TaRu2P2 (P-3m1)

TaRu2P2 was built from TaNi2P2 (P-3m1) by replacing Ni by Ru.

How was it computed?
The geometry is from r2SCAN (VASP, 450 eV cutoff) under symmetry constraints. Single-point runs followed with the hybrid HSE06 (VASP) and RPA@r2SCAN (VASP). Values from PBEsol (VASP) follow a separate relaxation.

Computing times, on virtual CPUs of a shared AMD EPYC server
Method | k-points | One run
r2SCAN (VASP) | 13×13×7 | not given
r2SCAN (GPAW) | 13×13×7 | 3.9 min on 8 CPUs
PBEsol (VASP) | 13×13×7 | not given
rSCAN (VASP) | 13×13×7 | not given
HSE06 (VASP) | 10×10×6 | not given
RPA@r2SCAN (VASP) | n/a | not given
PBEsol+DMFT (w2dynamics) | 16×16×8 | not given
One run is the wall time to compute the 5-atom cell from scratch, at fixed geometry with those k-points, plus any analysis of its bands, orbitals and charges, which differs between methods. HSE06 (VASP) takes its exact exchange from every second k-point along each axis. The RPA's time for a cell covers about twenty starts of its program, on the primitive cell and several k-meshes, which count as one run. DMFT's k-points and times are for primitive cells, which can have fewer atoms, and one run covers its bands and all the iterations of its loop.

The formation energy's elemental references include orthorhombic P. The RPA's numerical error is about 5 meV per atom in a crystal with a clear gap and 15 in one without, or at times three times that, so it doesn't resolve smaller differences. HSE06 tends to make a metal's bands too wide and its moments too large, so a GGA is often nearer to measurement. The density of states is a broadened average over interpolated bands, and can be 20% or more from the value at the Fermi level itself.

Where are the atoms?
{"space_group": "P-3m1 (No. 164)", "abc_angstrom": [3.759, 3.759, 6.053], "angles": [90, 90, 120], "sites": [["P", "2d", 0.6667, 0.3333, 0.2495], ["Ru", "2d", 0.3333, 0.6667, 0.3468], ["Ta", "1a", 0, 0, 0]]}

What is known of its stability?
At 0 K, PBEsol finds no imaginary vibration at the zone centre, though the machine-learned potential SevenNet-l3i5 finds it unstable, with imaginary vibration in a supercell of 40 atoms (down to 32i cm⁻¹).

What does the calculation predict?
Formation energy (eV/atom): r2SCAN gives −0.629, PBEsol gives −0.601, RPA@r2SCAN gives −0.506
Volume per atom (Å³): r2SCAN gives 14.81, PBEsol gives 14.62
Density of states at E_F (states/eV per atom): r2SCAN gives 0.64, HSE06 gives 0.44, PBEsol gives 0.73
Highest phonon at Γ (cm⁻¹): PBEsol gives 437

It has no band gap in r2SCAN, and the states at the Fermi level are mainly Ru d and Ta d. It has none in HSE06 either. Dynamical mean-field theory (PBEsol+DMFT in w2dynamics; U = 4.7 eV and J = 0.62 eV on Ru d; a static U of 2 eV on P p) describes the paramagnet at 600 K. Such results depend on U and J, and some true Mott insulators stay metals. The paramagnet is a Fermi liquid. It has a mass enhancement of 1.1 and no large unscreened d moment.